Relaxed structures: Zn2SnSiAs4

Films of Zn2SnSiAs4 with (100) faces were cut to different thicknesses. Each has the bulk's composition, and bare surfaces. Indices refer to the conventional cell of the ordered crystal (I-42m). On the tetragonal axes of the simpler crystal in which Si and Sn aren't told apart, (100) is of the type {110}. The in-plane lattice was held at the bulk's, and all atoms relaxed.

Zn2SnSiAs4 (I-42m), relaxed in r2SCAN+D3(BJ):
{"group": "I-42m", "cell": {"a": 5.671, "c": 11.372}, "sites": [["As", "8i", 0.2297, 0.2297, 0.6304], ["Si", "2b", 0, 0, 0.5], ["Sn", "2a", 0, 0, 0], ["Zn", "4d", 0, 0.5, 0.25]]}

The (100) surface of Zn2SnSiAs4 (I-42m), 5.7 Å film, relaxed in HSE06:
16
Lattice="5.7067 0 0 0 11.5016 0 0 0 18.4603" pbc="T T F"
As 0.975 0.787 6.415
As 4.731 10.715 6.415
Sn 2.853 5.751 7.572
Si 2.853 0 7.819
Zn 0.184 2.318 8.084
Zn 5.523 9.184 8.084
As 1.136 4.306 9.093
As 4.571 7.195 9.093
As 3.989 1.445 9.367
As 1.717 10.057 9.367
Zn 3.037 3.433 10.376
Zn 2.67 8.069 10.376
Si 0 5.751 10.641
Sn 0 0 10.888
As 3.829 4.964 12.046
As 1.878 6.538 12.046

The (100) surface of Zn2SnSiAs4 (I-42m), 5.7 Å film, relaxed in PBEsol:
16
Lattice="5.6894 0 0 0 11.3719 0 0 0 18.4603" pbc="T T F"
As 0.955 0.804 6.408
As 4.735 10.568 6.408
Sn 2.845 5.686 7.629
Si 2.845 0 7.782
Zn 0.191 2.273 8.119
Zn 5.498 9.099 8.119
As 1.116 4.239 9.122
As 4.573 7.133 9.122
As 3.961 1.447 9.339
As 1.729 9.925 9.339
Zn 3.036 3.413 10.342
Zn 2.654 7.959 10.342
Si 0 5.686 10.679
Sn 0 0 10.831
As 3.799 4.882 12.052
As 1.89 6.49 12.052

The (100) surface of Zn2SnSiAs4 (I-42m), 5.7 Å film, relaxed in r2SCAN:
16
Lattice="5.6989 0 0 0 11.435 0 0 0 18.4603" pbc="T T F"
As 0.966 0.802 6.425
As 4.733 10.633 6.425
Sn 2.849 5.717 7.572
Si 2.849 0 7.814
Zn 0.186 2.304 8.104
Zn 5.513 9.131 8.104
As 1.139 4.269 9.1
As 4.56 7.166 9.1
As 3.988 1.449 9.361
As 1.711 9.986 9.361
Zn 3.035 3.414 10.356
Zn 2.664 8.021 10.356
Si 0 5.717 10.646
Sn 0 0 10.888
As 3.816 4.915 12.035
As 1.883 6.52 12.035

The (100) surface of Zn2SnSiAs4 (I-42m), 8.5 Å film, relaxed in HSE06:
24
Lattice="5.7067 0 0 0 11.5016 0 0 0 21.3058" pbc="T T F"
As 1.009 0.783 6.373
As 4.698 10.719 6.373
Sn 2.853 5.751 7.583
Si 2.853 0 7.798
Zn 0.297 2.409 8.016
Zn 5.41 9.093 8.016
As 4.062 1.548 9.185
As 1.298 4.35 9.225
As 4.409 7.151 9.225
As 1.644 9.954 9.185
Sn 0 0 10.653
Zn 2.853 3.067 10.653
Si 0 5.751 10.653
Zn 2.853 8.434 10.653
As 1.644 1.548 12.121
As 4.409 4.35 12.081
As 1.298 7.151 12.081
As 4.062 9.954 12.121
Zn 5.41 2.409 13.29
Zn 0.297 9.093 13.29
Si 2.853 0 13.508
Sn 2.853 5.751 13.723
As 4.698 0.783 14.933
As 1.009 10.719 14.933

The (100) surface of Zn2SnSiAs4 (I-42m), 8.5 Å film, relaxed in PBEsol:
24
Lattice="5.6894 0 0 0 11.3719 0 0 0 21.3058" pbc="T T F"
As 0.998 0.787 6.401
As 4.691 10.585 6.401
Sn 2.845 5.686 7.568
Si 2.845 0 7.814
Zn 0.312 2.374 8.06
Zn 5.377 8.998 8.06
As 4.043 1.564 9.19
As 1.307 4.292 9.223
As 4.382 7.08 9.223
As 1.647 9.808 9.19
Sn 0 0 10.653
Zn 2.845 3.057 10.653
Si 0 5.686 10.653
Zn 2.845 8.315 10.653
As 1.647 1.564 12.116
As 4.382 4.292 12.083
As 1.307 7.08 12.083
As 4.043 9.808 12.116
Zn 5.377 2.374 13.246
Zn 0.312 8.998 13.246
Si 2.845 0 13.492
Sn 2.845 5.686 13.738
As 4.691 0.787 14.905
As 0.998 10.585 14.905

The (100) surface of Zn2SnSiAs4 (I-42m), 8.5 Å film, relaxed in r2SCAN:
24
Lattice="5.6989 0 0 0 11.435 0 0 0 21.3058" pbc="T T F"
As 1.005 0.799 6.389
As 4.694 10.636 6.389
Sn 2.849 5.717 7.57
Si 2.849 0 7.799
Zn 0.303 2.399 8.039
Zn 5.396 9.036 8.039
As 4.054 1.559 9.18
As 1.307 4.319 9.226
As 4.392 7.116 9.226
As 1.645 9.876 9.18
Sn 0 0 10.653
Zn 2.849 3.052 10.653
Si 0 5.717 10.653
Zn 2.849 8.383 10.653
As 1.645 1.559 12.125
As 4.392 4.319 12.079
As 1.307 7.116 12.079
As 4.054 9.876 12.125
Zn 5.396 2.399 13.267
Zn 0.303 9.036 13.267
Si 2.849 0 13.507
Sn 2.849 5.717 13.735
As 4.694 0.799 14.917
As 1.005 10.636 14.917

The (100) surface of Zn2SnSiAs4 (I-42m), 11.4 Å film, relaxed in HSE06:
32
Lattice="5.7067 0 0 0 11.5016 0 0 0 24.1513" pbc="T T F"
As 0.989 0.801 6.362
As 4.717 10.7 6.362
Sn 2.853 5.751 7.648
Si 2.853 0 7.753
Zn 0.252 2.432 7.991
Zn 5.454 9.07 7.991
As 4.017 1.55 9.155
As 1.262 4.315 9.24
As 4.445 7.187 9.24
As 1.69 9.951 9.155
Sn 0 0 10.564
Zn 2.753 2.957 10.69
Si 0 5.751 10.665
Zn 2.953 8.544 10.69
As 4.341 4.299 11.966
As 1.366 7.202 11.966
As 1.487 1.451 12.186
As 4.219 10.05 12.186
Si 2.853 0 13.486
Zn 5.607 2.794 13.461
Zn 0.1 8.708 13.461
Sn 2.853 5.751 13.587
As 4.115 1.436 14.911
As 1.592 10.066 14.911
As 1.163 4.2 14.996
As 4.543 7.301 14.996
Zn 3.106 3.319 16.161
Zn 2.601 8.183 16.161
Si 0 5.751 16.398
Sn 0 0 16.503
As 3.843 4.95 17.789
As 1.864 6.552 17.789

The (100) surface of Zn2SnSiAs4 (I-42m), 11.4 Å film, relaxed in PBEsol:
32
Lattice="5.6894 0 0 0 11.3719 0 0 0 24.1513" pbc="T T F"
As 0.972 0.811 6.401
As 4.718 10.561 6.401
Sn 2.845 5.686 7.652
Si 2.845 0 7.769
Zn 0.259 2.41 8.039
Zn 5.431 8.962 8.039
As 3.986 1.576 9.157
As 1.704 9.796 9.157
As 1.269 4.257 9.254
As 4.42 7.115 9.254
Sn 0 0 10.537
Zn 2.733 2.936 10.705
Si 0 5.686 10.683
Zn 2.957 8.436 10.705
As 4.321 4.23 11.973
As 1.369 7.142 11.973
As 1.476 1.456 12.178
As 4.213 9.916 12.178
Zn 5.577 2.75 13.446
Zn 0.112 8.622 13.446
Si 2.845 0 13.468
Sn 2.845 5.686 13.614
As 4.114 1.429 14.897
As 1.576 9.943 14.897
As 1.141 4.11 14.994
As 4.549 7.261 14.994
Zn 3.103 3.276 16.113
Zn 2.586 8.096 16.113
Si 0 5.686 16.382
Sn 0 0 16.499
As 3.817 4.875 17.751
As 1.873 6.497 17.751

The (100) surface of Zn2SnSiAs4 (I-42m), 11.4 Å film, relaxed in r2SCAN:
32
Lattice="5.6989 0 0 0 11.435 0 0 0 24.1513" pbc="T T F"
As 0.983 0.818 6.385
As 4.716 10.617 6.385
Sn 2.849 5.717 7.633
Si 2.849 0 7.758
Zn 0.254 2.424 8.018
Zn 5.445 9.011 8.018
As 4.004 1.562 9.155
As 1.272 4.283 9.242
As 4.426 7.152 9.242
As 1.695 9.873 9.155
Sn 0 0 10.564
Zn 2.747 2.941 10.694
Si 0 5.717 10.663
Zn 2.952 8.494 10.694
As 4.336 4.261 11.962
As 1.363 7.174 11.962
As 1.486 1.457 12.189
As 4.213 9.978 12.189
Si 2.849 0 13.488
Zn 5.596 2.776 13.457
Zn 0.103 8.659 13.457
Sn 2.849 5.717 13.587
As 4.122 1.434 14.909
As 1.577 10.001 14.909
As 1.155 4.155 14.996
As 4.544 7.28 14.996
Zn 3.103 3.294 16.133
Zn 2.595 8.141 16.133
Si 0 5.717 16.393
Sn 0 0 16.518
As 3.832 4.9 17.767
As 1.867 6.535 17.767

The (100) surface of Zn2SnSiAs4 (I-42m), 14.2 Å film, relaxed in HSE06:
40
Lattice="5.7067 0 0 0 11.5016 0 0 0 26.9967" pbc="T T F"
As 0.995 0.798 6.351
As 4.712 10.704 6.351
Sn 2.853 5.751 7.613
Si 2.853 0 7.752
Zn 0.268 2.42 7.989
Zn 5.438 9.081 7.989
As 4.039 1.533 9.159
As 1.284 4.313 9.223
As 4.423 7.188 9.223
As 1.668 9.968 9.159
Sn 0 0 10.616
Si 0 5.751 10.626
Zn 2.786 2.953 10.673
Zn 2.921 8.548 10.673
As 4.385 4.289 11.95
As 1.321 7.213 11.95
As 1.527 1.484 12.189
As 4.179 10.017 12.189
Si 2.853 0 13.498
Zn 0 2.876 13.498
Sn 2.853 5.751 13.498
Zn 0 8.625 13.498
As 4.179 1.484 14.808
As 1.527 10.017 14.808
As 1.321 4.289 15.046
As 4.385 7.213 15.046
Zn 2.921 2.953 16.324
Zn 2.786 8.548 16.324
Sn 0 0 16.381
Si 0 5.751 16.371
As 1.668 1.533 17.838
As 4.423 4.313 17.773
As 1.284 7.188 17.773
As 4.039 9.968 17.838
Zn 5.438 2.42 19.008
Zn 0.268 9.081 19.008
Si 2.853 0 19.245
Sn 2.853 5.751 19.384
As 4.712 0.798 20.646
As 0.995 10.704 20.646

The (100) surface of Zn2SnSiAs4 (I-42m), 14.2 Å film, relaxed in PBEsol:
40
Lattice="5.6894 0 0 0 11.3719 0 0 0 26.9967" pbc="T T F"
As 0.979 0.808 6.392
As 4.711 10.564 6.392
Sn 2.845 5.686 7.615
Si 2.845 0 7.769
Zn 0.278 2.396 8.044
Zn 5.411 8.976 8.044
As 4.012 1.554 9.165
As 1.299 4.254 9.242
As 4.391 7.118 9.242
As 1.678 9.818 9.165
Sn 0 0 10.605
Si 0 5.686 10.641
Zn 2.77 2.927 10.694
Zn 2.92 8.445 10.694
As 4.377 4.21 11.958
As 1.312 7.162 11.958
As 1.522 1.489 12.193
As 4.168 9.882 12.193
Si 2.845 0 13.498
Zn 0 2.837 13.498
Sn 2.845 5.686 13.498
Zn 0 8.535 13.498
As 4.168 1.489 14.804
As 1.522 9.882 14.804
As 1.312 4.21 15.039
As 4.377 7.162 15.039
Zn 2.92 2.927 16.303
Zn 2.77 8.445 16.303
Sn 0 0 16.391
Si 0 5.686 16.356
As 1.678 1.554 17.832
As 4.391 4.254 17.755
As 1.299 7.118 17.755
As 4.012 9.818 17.832
Zn 5.411 2.396 18.953
Zn 0.278 8.976 18.953
Si 2.845 0 19.227
Sn 2.845 5.686 19.382
As 4.711 0.808 20.605
As 0.979 10.564 20.605

The (100) surface of Zn2SnSiAs4 (I-42m), 14.2 Å film, relaxed in r2SCAN:
40
Lattice="5.6989 0 0 0 11.435 0 0 0 26.9967" pbc="T T F"
As 0.989 0.815 6.374
As 4.71 10.62 6.374
Sn 2.849 5.717 7.601
Si 2.849 0 7.756
Zn 0.272 2.412 8.019
Zn 5.427 9.023 8.019
As 4.026 1.546 9.158
As 1.296 4.281 9.23
As 4.402 7.154 9.23
As 1.673 9.889 9.158
Sn 0 0 10.615
Si 0 5.717 10.626
Zn 2.782 2.937 10.682
Zn 2.917 8.498 10.682
As 4.383 4.25 11.951
As 1.316 7.185 11.951
As 1.526 1.489 12.193
As 4.173 9.946 12.193
Si 2.849 0 13.498
Zn 0 2.859 13.498
Sn 2.849 5.717 13.498
Zn 0 8.576 13.498
As 4.173 1.489 14.804
As 1.526 9.946 14.804
As 1.316 4.25 15.046
As 4.383 7.185 15.046
Zn 2.917 2.937 16.315
Zn 2.782 8.498 16.315
Sn 0 0 16.382
Si 0 5.717 16.37
As 1.673 1.546 17.839
As 4.402 4.281 17.767
As 1.296 7.154 17.767
As 4.026 9.889 17.839
Zn 5.427 2.412 18.978
Zn 0.272 9.023 18.978
Si 2.849 0 19.24
Sn 2.849 5.717 19.395
As 4.71 0.815 20.623
As 0.989 10.62 20.623

The (100) surface of Zn2SnSiAs4 (I-42m), 14.2 Å film, relaxed in r2SCAN+D3(BJ):
40
Lattice="5.6715 0 0 0 11.3722 0 0 0 26.9967" pbc="T T F"
As 0.984 0.816 6.391
As 4.688 10.556 6.391
Sn 2.836 5.686 7.612
Si 2.836 0 7.773
Zn 0.269 2.404 8.038
Zn 5.402 8.968 8.038
As 4.005 1.54 9.174
As 1.293 4.26 9.246
As 4.379 7.112 9.246
As 1.667 9.832 9.174
Sn 0 0 10.623
Si 0 5.686 10.639
Zn 2.766 2.922 10.696
Zn 2.905 8.45 10.696
As 4.363 4.223 11.959
As 1.309 7.149 11.959
As 1.517 1.482 12.198
As 4.154 9.891 12.198
Si 2.836 0 13.498
Zn 0 2.843 13.498
Sn 2.836 5.686 13.498
Zn 0 8.529 13.498
As 4.154 1.482 14.799
As 1.517 9.891 14.799
As 1.309 4.223 15.038
As 4.363 7.149 15.038
Zn 2.905 2.922 16.301
Zn 2.766 8.45 16.301
Sn 0 0 16.374
Si 0 5.686 16.357
As 1.667 1.54 17.823
As 4.379 4.26 17.751
As 1.293 7.112 17.751
As 4.005 9.832 17.823
Zn 5.402 2.404 18.959
Zn 0.269 8.968 18.959
Si 2.836 0 19.224
Sn 2.836 5.686 19.385
As 4.688 0.816 20.606
As 0.984 10.556 20.606
